Relaxed structures: AuCuSn2

In AuCuSn2, every Au atom was replaced by Pd or Ag. Each began in the structure of AuCuSn2, and the atoms and the lattice relaxed within its symmetry.

PdCuSn2 (Pnnm), relaxed in PBEsol (VASP):
{"group": "Pnnm", "cell": {"a": 5.261, "b": 7.049, "c": 4.106}, "sites": [["Cu", "2d", 0, 0.5, 0.5], ["Pd", "2a", 0, 0, 0], ["Sn", "4g", 0.243, 0.3367, 0]]}

AgCuSn2 (Pnnm), relaxed in PBEsol (VASP) (doubtful):
{"group": "Pnnm", "cell": {"a": 5.251, "b": 7.254, "c": 4.296}, "sites": [["Ag", "2a", 0, 0, 0], ["Cu", "2d", 0, 0.5, 0.5], ["Sn", "4g", 0.2324, 0.342, 0]]}

PdCuSn2 (Pnnm), held on the lattice of AuCuSn2, relaxed in PBEsol (VASP):
{"group": "Pnnm", "cell": {"a": 5.227, "b": 7.281, "c": 4.308}, "sites": [["Cu", "2d", 0, 0.5, 0.5], ["Pd", "2a", 0, 0, 0], ["Sn", "4g", 0.2441, 0.3392, 0]]}
